Lu4O (Pm-3m)

Lu4O was modelled from La4O (Pm-3m) by replacing La by Lu.

The geometry is from PBEsol (420 eV cutoff) under symmetry constraints. Values from the hybrid HSE06 follow a separate relaxation.

Computing times, on virtual CPUs of a shared AMD EPYC server
Method | k-points | One run
PBEsol | 7×7×7 | 13 s on 1 CPU
r2SCAN | 7×7×7 | 13 s on 1 CPU
HSE06 | 6×6×6 | 30 s on 4 CPUs
One run is the wall time to compute the 5-atom cell from scratch, at fixed geometry with those k-points, plus any analysis of its bands, orbitals and charges, which differs between methods.

PBEsol: This metal's shear constants change too much with the k-mesh or smearing to give. The plasma energy is the unscreened one, from the bands' slopes on the Fermi surface, which was sampled on a fine grid of its own, and not on the k-mesh. It is not the plasmon's energy, which is shifted by transitions between bands. Among metals that have been measured, Drude fits to optical data mostly come within 10% of such values for simple and noble metals. They are up to about 40% lower for transition metals and their compounds, and lower still for strongly correlated ones. The resistivity is only the part that phonons cause in a perfect, ordered crystal, by the Boltzmann equation with harmonic phonons and no thermal expansion. In tests, half of 74 compounds measured 1.1 to 2 times r2SCAN's value, or 1.2 to 2.1 times PBEsol's, in part from their defects. A quarter measured more, carbides often several times as much, and a few about a third less than was computed. Oxides are less sure: in IrO₂, both functionals give only about a quarter of a clean crystal's value. With a mean free path under about 3 nm a real metal's resistivity begins to saturate. That is left out, and may be why PBEsol puts titanium's and vanadium's about 25% high. Vanadium's is 60% high in r2SCAN, which makes its coupling too strong. HSE06 tends to make a metal's bands too wide and its moments too large, so a GGA is often nearer to measurement.

Cubic, Pm-3m (No. 221), with a = 4.721 Å
O 1b (1/2, 1/2, 1/2)
Lu 1a (0, 0, 0), 3c (0, 1/2, 1/2)

Method | Formation energy (eV/atom) | Volume per atom (Å³) | Resistivity from phonons at 300 K (mean over directions), in μΩ cm | Drude plasma energy (mean over directions), in eV
PBEsol | −1.097 | 21.04 | 51.0 | 3.96
HSE06 | −1.014 | 22.77 | n/a | n/a

It has no band gap in PBEsol, and the states at the Fermi level are mainly Lu d. It has none in HSE06 either. r2SCAN in a DFT program disagrees on the resistivity from phonons at 300 K (mean over directions), giving 71.9 μΩ cm.

At 0 K, PBEsol finds no imaginary vibration in a supercell of 40 atoms, though HSE06 finds it unstable against strain.